Relaxed structures: HfV2WO10

In HfV2WO10 at 10 GPa, every V atom was replaced by Nb or Ta. Each began in the structure of HfV2WO10, and the atoms and the lattice relaxed at 10 GPa within its symmetry.

HfV2WO10 (P4), at 10 GPa, relaxed in HSE06 (VASP):
{"group": "P4", "cell": {"a": 6.46, "c": 3.91}, "sites": [["Hf", "1a", 0, 0, 0.2242], ["O", "1a", 0, 0, 0.7328], ["O", "1b", 0.5, 0.5, 0.2557], ["O", "4d", 0.0733, 0.3124, 0.2523], ["O", "4d", 0.2202, 0.5733, 0.7379], ["V", "2c", 0, 0.5, 0.5078], ["W", "1b", 0.5, 0.5, 0.811]]}

HfV2WO10 (P4), at 10 GPa, relaxed in PBEsol (VASP):
{"group": "P4", "cell": {"a": 6.398, "c": 3.906}, "sites": [["Hf", "1a", 0, 0, 0.217], ["O", "1a", 0, 0, 0.7253], ["O", "1b", 0.5, 0.5, 0.267], ["O", "4d", 0.0828, 0.3126, 0.2471], ["O", "4d", 0.2185, 0.5825, 0.7429], ["V", "2c", 0, 0.5, 0.5074], ["W", "1b", 0.5, 0.5, 0.8158]]}

HfV2WO10 (P4), at 10 GPa, relaxed in r2SCAN (VASP):
{"group": "P4", "cell": {"a": 6.422, "c": 3.914}, "sites": [["Hf", "1a", 0, 0, 0.2176], ["O", "1a", 0, 0, 0.7268], ["O", "1b", 0.5, 0.5, 0.2634], ["O", "4d", 0.0812, 0.3124, 0.2485], ["O", "4d", 0.2189, 0.581, 0.7419], ["V", "2c", 0, 0.5, 0.5076], ["W", "1b", 0.5, 0.5, 0.8155]]}

HfV2WO10 (P4), at 10 GPa, relaxed in SCAN (VASP):
{"group": "P4", "cell": {"a": 6.4, "c": 3.904}, "sites": [["Hf", "1a", 0, 0, 0.2143], ["O", "1a", 0, 0, 0.7253], ["O", "1b", 0.5, 0.5, 0.2651], ["O", "4d", 0.0825, 0.3118, 0.2469], ["O", "4d", 0.2196, 0.582, 0.7431], ["V", "2c", 0, 0.5, 0.5076], ["W", "1b", 0.5, 0.5, 0.82]]}

HfNb2WO10 (P4), at 10 GPa, relaxed in HSE06 (VASP):
{"group": "P4", "cell": {"a": 6.633, "c": 3.898}, "sites": [["Hf", "1a", 0, 0, 0.2032], ["Nb", "2c", 0, 0.5, 0.5227], ["O", "1a", 0, 0, 0.7102], ["O", "1b", 0.5, 0.5, 0.2764], ["O", "4d", 0.0722, 0.306, 0.231], ["O", "4d", 0.2339, 0.5876, 0.7527], ["W", "1b", 0.5, 0.5, 0.83]]}

HfNb2WO10 (P4), at 10 GPa, relaxed in PBEsol (VASP):
{"group": "P4", "cell": {"a": 6.561, "c": 3.893}, "sites": [["Hf", "1a", 0, 0, 0.1967], ["Nb", "2c", 0, 0.5, 0.5245], ["O", "1a", 0, 0, 0.7034], ["O", "1b", 0.5, 0.5, 0.2858], ["O", "4d", 0.0799, 0.307, 0.2258], ["O", "4d", 0.2328, 0.5985, 0.7572], ["W", "1b", 0.5, 0.5, 0.8332]]}

HfNb2WO10 (P4), at 10 GPa, relaxed in r2SCAN (VASP):
{"group": "P4", "cell": {"a": 6.592, "c": 3.901}, "sites": [["Hf", "1a", 0, 0, 0.1981], ["Nb", "2c", 0, 0.5, 0.5248], ["O", "1a", 0, 0, 0.7055], ["O", "1b", 0.5, 0.5, 0.2823], ["O", "4d", 0.0779, 0.3069, 0.2273], ["O", "4d", 0.2336, 0.5971, 0.7556], ["W", "1b", 0.5, 0.5, 0.8328]]}

HfTa2WO10 (P4), at 10 GPa, relaxed in HSE06 (VASP):
{"group": "P4", "cell": {"a": 6.651, "c": 3.891}, "sites": [["Hf", "1a", 0, 0, 0.2029], ["O", "1a", 0, 0, 0.7093], ["O", "1b", 0.5, 0.5, 0.2775], ["O", "4d", 0.071, 0.3059, 0.2283], ["O", "4d", 0.2354, 0.5885, 0.7529], ["Ta", "2c", 0, 0.5, 0.5274], ["W", "1b", 0.5, 0.5, 0.8307]]}

HfTa2WO10 (P4), at 10 GPa, relaxed in PBEsol (VASP):
{"group": "P4", "cell": {"a": 6.578, "c": 3.886}, "sites": [["Hf", "1a", 0, 0, 0.1971], ["O", "1a", 0, 0, 0.7032], ["O", "1b", 0.5, 0.5, 0.2864], ["O", "4d", 0.0782, 0.3072, 0.2235], ["O", "4d", 0.2343, 0.5996, 0.7568], ["Ta", "2c", 0, 0.5, 0.5294], ["W", "1b", 0.5, 0.5, 0.8334]]}

HfTa2WO10 (P4), at 10 GPa, relaxed in r2SCAN (VASP):
{"group": "P4", "cell": {"a": 6.608, "c": 3.895}, "sites": [["Hf", "1a", 0, 0, 0.1983], ["O", "1a", 0, 0, 0.7052], ["O", "1b", 0.5, 0.5, 0.283], ["O", "4d", 0.0763, 0.3068, 0.2254], ["O", "4d", 0.2347, 0.5968, 0.7553], ["Ta", "2c", 0, 0.5, 0.5286], ["W", "1b", 0.5, 0.5, 0.8333]]}

HfTa2WO10 (P4), at 10 GPa, relaxed in SCAN (VASP):
{"group": "P4", "cell": {"a": 6.575, "c": 3.889}, "sites": [["Hf", "1a", 0, 0, 0.1962], ["O", "1a", 0, 0, 0.7049], ["O", "1b", 0.5, 0.5, 0.2824], ["O", "4d", 0.0771, 0.3069, 0.226], ["O", "4d", 0.2344, 0.5969, 0.7553], ["Ta", "2c", 0, 0.5, 0.5277], ["W", "1b", 0.5, 0.5, 0.8358]]}
